Relaxed structures: ZnY2Pd3

Biaxial strain was applied to ZnY2Pd3 in the (001) plane. Positive strain is tensile. Indices refer to the conventional cell of the ordered crystal (P4/mmm). The atoms and the rest of the lattice relaxed, so that the only stress is the imposed one.

ZnY2Pd3 (P4/mmm), relaxed in SG4 (VASP) (doubtful: the k-mesh, or the interpolation on it, may be too coarse):
{"group": "P4/mmm", "cell": {"a": 3.399, "c": 9.582}, "sites": [["Pd", "1d", 0.5, 0.5, 0.5], ["Pd", "2h", 0.5, 0.5, 0.1401], ["Y", "2g", 0, 0, 0.3174], ["Zn", "1a", 0, 0, 0]]}

ZnY2Pd3 (P4/mmm), relaxed in HSE06 (our DFT code) (doubtful: the k-mesh, or the interpolation on it, may be too coarse):
{"group": "P4/mmm", "cell": {"a": 3.4, "c": 9.933}, "sites": [["Pd", "1d", 0.5, 0.5, 0.5], ["Pd", "2h", 0.5, 0.5, 0.1392], ["Y", "2g", 0, 0, 0.3185], ["Zn", "1a", 0, 0, 0]]}

ZnY2Pd3 (P4/mmm), -2% biaxial strain in the (001) plane, relaxed in r2SCAN (our DFT code) (doubtful: the k-mesh, or the interpolation on it, may be too coarse):
{"group": "P4/mmm", "cell": {"a": 3.364, "c": 9.937}, "sites": [["Pd", "1d", 0.5, 0.5, 0.5], ["Pd", "2h", 0.5, 0.5, 0.1372], ["Y", "2g", 0, 0, 0.3166], ["Zn", "1a", 0, 0, 0]]}

ZnY2Pd3 (P4/mmm), -2% biaxial strain in the (001) plane, relaxed in PBEsol (VASP) (doubtful: the k-mesh, or the interpolation on it, may be too coarse):
{"group": "P4/mmm", "cell": {"a": 3.33, "c": 9.864}, "sites": [["Pd", "1d", 0.5, 0.5, 0.5], ["Pd", "2h", 0.5, 0.5, 0.138], ["Y", "2g", 0, 0, 0.3167], ["Zn", "1a", 0, 0, 0]]}

ZnY2Pd3 (P4/mmm), -2% biaxial strain in the (001) plane, relaxed in LDA (our DFT code) (doubtful: the k-mesh, or the interpolation on it, may be too coarse):
{"group": "P4/mmm", "cell": {"a": 3.295, "c": 9.766}, "sites": [["Pd", "1d", 0.5, 0.5, 0.5], ["Pd", "2h", 0.5, 0.5, 0.1375], ["Y", "2g", 0, 0, 0.3164], ["Zn", "1a", 0, 0, 0]]}

ZnY2Pd3 (P4/mmm), -2% biaxial strain in the (001) plane, relaxed in SG4 (VASP) (doubtful: the k-mesh, or the interpolation on it, may be too coarse):
{"group": "P4/mmm", "cell": {"a": 3.331, "c": 9.888}, "sites": [["Pd", "1d", 0.5, 0.5, 0.5], ["Pd", "2h", 0.5, 0.5, 0.1377], ["Y", "2g", 0, 0, 0.3168], ["Zn", "1a", 0, 0, 0]]}

ZnY2Pd3 (P4/mmm), -2% biaxial strain in the (001) plane, relaxed in HSE06 (our DFT code) (doubtful: the k-mesh, or the interpolation on it, may be too coarse):
{"group": "P4/mmm", "cell": {"a": 3.332, "c": 10.137}, "sites": [["Pd", "1d", 0.5, 0.5, 0.5], ["Pd", "2h", 0.5, 0.5, 0.1378], ["Y", "2g", 0, 0, 0.3162], ["Zn", "1a", 0, 0, 0]]}

ZnY2Pd3 (P4/mmm), -1% biaxial strain in the (001) plane, relaxed in r2SCAN (our DFT code) (doubtful: the k-mesh, or the interpolation on it, may be too coarse):
{"group": "P4/mmm", "cell": {"a": 3.399, "c": 9.766}, "sites": [["Pd", "1d", 0.5, 0.5, 0.5], ["Pd", "2h", 0.5, 0.5, 0.1384], ["Y", "2g", 0, 0, 0.3169], ["Zn", "1a", 0, 0, 0]]}

ZnY2Pd3 (P4/mmm), -1% biaxial strain in the (001) plane, relaxed in PBEsol (VASP) (doubtful: the k-mesh, or the interpolation on it, may be too coarse):
{"group": "P4/mmm", "cell": {"a": 3.364, "c": 9.686}, "sites": [["Pd", "1d", 0.5, 0.5, 0.5], ["Pd", "2h", 0.5, 0.5, 0.1392], ["Y", "2g", 0, 0, 0.3171], ["Zn", "1a", 0, 0, 0]]}

ZnY2Pd3 (P4/mmm), -1% biaxial strain in the (001) plane, relaxed in LDA (our DFT code) (doubtful: the k-mesh, or the interpolation on it, may be too coarse):
{"group": "P4/mmm", "cell": {"a": 3.328, "c": 9.579}, "sites": [["Pd", "1d", 0.5, 0.5, 0.5], ["Pd", "2h", 0.5, 0.5, 0.1388], ["Y", "2g", 0, 0, 0.3169], ["Zn", "1a", 0, 0, 0]]}

ZnY2Pd3 (P4/mmm), -1% biaxial strain in the (001) plane, relaxed in SG4 (VASP) (doubtful: the k-mesh, or the interpolation on it, may be too coarse):
{"group": "P4/mmm", "cell": {"a": 3.365, "c": 9.712}, "sites": [["Pd", "1d", 0.5, 0.5, 0.5], ["Pd", "2h", 0.5, 0.5, 0.139], ["Y", "2g", 0, 0, 0.3171], ["Zn", "1a", 0, 0, 0]]}

ZnY2Pd3 (P4/mmm), -1% biaxial strain in the (001) plane, relaxed in HSE06 (our DFT code) (doubtful: the k-mesh, or the interpolation on it, may be too coarse):
{"group": "P4/mmm", "cell": {"a": 3.366, "c": 10.029}, "sites": [["Pd", "1d", 0.5, 0.5, 0.5], ["Pd", "2h", 0.5, 0.5, 0.1385], ["Y", "2g", 0, 0, 0.3176], ["Zn", "1a", 0, 0, 0]]}

ZnY2Pd3 (P4/mmm), +1% biaxial strain in the (001) plane, relaxed in r2SCAN (our DFT code) (doubtful: the k-mesh, or the interpolation on it, may be too coarse):
{"group": "P4/mmm", "cell": {"a": 3.467, "c": 9.582}, "sites": [["Pd", "1d", 0.5, 0.5, 0.5], ["Pd", "2h", 0.5, 0.5, 0.1402], ["Y", "2g", 0, 0, 0.3172], ["Zn", "1a", 0, 0, 0]]}

ZnY2Pd3 (P4/mmm), +1% biaxial strain in the (001) plane, relaxed in PBEsol (VASP) (doubtful: the k-mesh, or the interpolation on it, may be too coarse):
{"group": "P4/mmm", "cell": {"a": 3.432, "c": 9.485}, "sites": [["Pd", "1d", 0.5, 0.5, 0.5], ["Pd", "2h", 0.5, 0.5, 0.1412], ["Y", "2g", 0, 0, 0.3174], ["Zn", "1a", 0, 0, 0]]}

ZnY2Pd3 (P4/mmm), +1% biaxial strain in the (001) plane, relaxed in LDA (our DFT code) (doubtful: the k-mesh, or the interpolation on it, may be too coarse):
{"group": "P4/mmm", "cell": {"a": 3.396, "c": 9.383}, "sites": [["Pd", "1d", 0.5, 0.5, 0.5], ["Pd", "2h", 0.5, 0.5, 0.1408], ["Y", "2g", 0, 0, 0.3172], ["Zn", "1a", 0, 0, 0]]}

ZnY2Pd3 (P4/mmm), +1% biaxial strain in the (001) plane, relaxed in SG4 (VASP) (doubtful: the k-mesh, or the interpolation on it, may be too coarse):
{"group": "P4/mmm", "cell": {"a": 3.433, "c": 9.503}, "sites": [["Pd", "1d", 0.5, 0.5, 0.5], ["Pd", "2h", 0.5, 0.5, 0.1409], ["Y", "2g", 0, 0, 0.3175], ["Zn", "1a", 0, 0, 0]]}

ZnY2Pd3 (P4/mmm), +1% biaxial strain in the (001) plane, relaxed in HSE06 (our DFT code) (doubtful: the k-mesh, or the interpolation on it, may be too coarse):
{"group": "P4/mmm", "cell": {"a": 3.434, "c": 9.851}, "sites": [["Pd", "1d", 0.5, 0.5, 0.5], ["Pd", "2h", 0.5, 0.5, 0.1399], ["Y", "2g", 0, 0, 0.3191], ["Zn", "1a", 0, 0, 0]]}

ZnY2Pd3 (P4/mmm), +2% biaxial strain in the (001) plane, relaxed in r2SCAN (our DFT code) (doubtful: the k-mesh, or the interpolation on it, may be too coarse):
{"group": "P4/mmm", "cell": {"a": 3.502, "c": 9.5}, "sites": [["Pd", "1d", 0.5, 0.5, 0.5], ["Pd", "2h", 0.5, 0.5, 0.1411], ["Y", "2g", 0, 0, 0.3173], ["Zn", "1a", 0, 0, 0]]}

ZnY2Pd3 (P4/mmm), +2% biaxial strain in the (001) plane, relaxed in PBEsol (VASP) (doubtful: the k-mesh, or the interpolation on it, may be too coarse):
{"group": "P4/mmm", "cell": {"a": 3.466, "c": 9.388}, "sites": [["Pd", "1d", 0.5, 0.5, 0.5], ["Pd", "2h", 0.5, 0.5, 0.1423], ["Y", "2g", 0, 0, 0.3176], ["Zn", "1a", 0, 0, 0]]}

ZnY2Pd3 (P4/mmm), +2% biaxial strain in the (001) plane, relaxed in LDA (our DFT code) (doubtful: the k-mesh, or the interpolation on it, may be too coarse):
{"group": "P4/mmm", "cell": {"a": 3.429, "c": 9.283}, "sites": [["Pd", "1d", 0.5, 0.5, 0.5], ["Pd", "2h", 0.5, 0.5, 0.142], ["Y", "2g", 0, 0, 0.3174], ["Zn", "1a", 0, 0, 0]]}

ZnY2Pd3 (P4/mmm), +2% biaxial strain in the (001) plane, relaxed in SG4 (VASP) (doubtful: the k-mesh, or the interpolation on it, may be too coarse):
{"group": "P4/mmm", "cell": {"a": 3.467, "c": 9.408}, "sites": [["Pd", "1d", 0.5, 0.5, 0.5], ["Pd", "2h", 0.5, 0.5, 0.142], ["Y", "2g", 0, 0, 0.3176], ["Zn", "1a", 0, 0, 0]]}

ZnY2Pd3 (P4/mmm), +2% biaxial strain in the (001) plane, relaxed in HSE06 (our DFT code) (doubtful: the k-mesh, or the interpolation on it, may be too coarse):
{"group": "P4/mmm", "cell": {"a": 3.468, "c": 9.736}, "sites": [["Pd", "1d", 0.5, 0.5, 0.5], ["Pd", "2h", 0.5, 0.5, 0.1407], ["Y", "2g", 0, 0, 0.3194], ["Zn", "1a", 0, 0, 0]]}

ZnY2Pd3 (P4/mmm), +2% biaxial strain in the (001) plane, other dimensions held, relaxed in r2SCAN (our DFT code) (doubtful: the k-mesh, or the interpolation on it, may be too coarse):
{"group": "P4/mmm", "cell": {"a": 3.502, "c": 9.655}, "sites": [["Pd", "1d", 0.5, 0.5, 0.5], ["Pd", "2h", 0.5, 0.5, 0.14], ["Y", "2g", 0, 0, 0.3169], ["Zn", "1a", 0, 0, 0]]}

ZnY2Pd3 (P4/mmm), +2% biaxial strain in the (001) plane, other dimensions held, relaxed in PBEsol (VASP) (doubtful: the k-mesh, or the interpolation on it, may be too coarse):
{"group": "P4/mmm", "cell": {"a": 3.466, "c": 9.566}, "sites": [["Pd", "1d", 0.5, 0.5, 0.5], ["Pd", "2h", 0.5, 0.5, 0.1409], ["Y", "2g", 0, 0, 0.3171], ["Zn", "1a", 0, 0, 0]]}

ZnY2Pd3 (P4/mmm), +2% biaxial strain in the (001) plane, other dimensions held, relaxed in LDA (our DFT code) (doubtful: the k-mesh, or the interpolation on it, may be too coarse):
{"group": "P4/mmm", "cell": {"a": 3.429, "c": 9.464}, "sites": [["Pd", "1d", 0.5, 0.5, 0.5], ["Pd", "2h", 0.5, 0.5, 0.1405], ["Y", "2g", 0, 0, 0.3169], ["Zn", "1a", 0, 0, 0]]}

ZnY2Pd3 (P4/mmm), +2% biaxial strain in the (001) plane, other dimensions held, relaxed in SG4 (VASP) (doubtful: the k-mesh, or the interpolation on it, may be too coarse):
{"group": "P4/mmm", "cell": {"a": 3.467, "c": 9.583}, "sites": [["Pd", "1d", 0.5, 0.5, 0.5], ["Pd", "2h", 0.5, 0.5, 0.1406], ["Y", "2g", 0, 0, 0.3172], ["Zn", "1a", 0, 0, 0]]}

ZnY2Pd3 (P4/mmm), +2% biaxial strain in the (001) plane, other dimensions held, relaxed in HSE06 (our DFT code) (doubtful: the k-mesh, or the interpolation on it, may be too coarse):
{"group": "P4/mmm", "cell": {"a": 3.468, "c": 9.933}, "sites": [["Pd", "1d", 0.5, 0.5, 0.5], ["Pd", "2h", 0.5, 0.5, 0.1397], ["Y", "2g", 0, 0, 0.319], ["Zn", "1a", 0, 0, 0]]}
